Relaxed structures: Zr2Ti3N5

The amount of O in Zr2Ti3N5 was varied, by putting it in place of one N atom (next to 6 Ti) in cells of 40 and 10 atoms. In each cell the atoms and the lattice relaxed.

O substituting for N (next to 6 Ti) in Zr2Ti3N5 (R-3m), 5% O, relaxed in PBEsol:
{"group": "R3m", "cell": {"a": 6.161, "c": 37.66}, "sites": [["N", "3a", 0, 0, 0.0941], ["N", "3a", 0, 0, 0.4999], ["N", "3a", 0, 0, 0.6986], ["N", "3a", 0, 0, 0.9054], ["N", "9b", 0.0001, 0.5001, 0.302], ["N", "9b", 0.0007, 0.5003, 0.0941], ["N", "9b", 0.0018, 0.5009, 0.9063], ["N", "9b", 0.1669, 0.3338, 0.8333], ["N", "9b", 0.1676, 0.3351, 0.0311], ["O", "3a", 0, 0, 0.302], ["Ti", "3a", 0, 0, 0.3965], ["Ti", "3a", 0, 0, 0.6038], ["Ti", "3a", 0, 0, 0.9999], ["Ti", "9b", 0.0006, 0.5003, 0.3963], ["Ti", "9b", 0.0143, 0.5071, 0.6028], ["Ti", "9b", 0.1737, 0.3473, 0.3342], ["Zr", "3a", 0, 0, 0.2029], ["Zr", "3a", 0, 0, 0.7972], ["Zr", "9b", 0.0002, 0.5001, 0.7971], ["Zr", "9b", 0.1669, 0.3339, 0.5361]]}

O substituting for N (next to 6 Ti) in Zr2Ti3N5 (R-3m), 20% O, relaxed in PBEsol:
10
Lattice="-3.0883 0 0 -1.5441 -2.6745 0 -1.5441 0.8915 12.5683" pbc="T T T"
O -3.088 -1.783 1.18
Ti -1.544 -0.892 2.489
N -3.088 0 3.528
Zr -3.088 -1.783 4.922
N -4.632 -0.892 6.304
Zr -3.088 0 7.652
N -3.088 -1.783 9.006
Ti -4.632 -0.892 10.204
N -3.088 0 11.392
Ti -3.088 -1.783 12.449
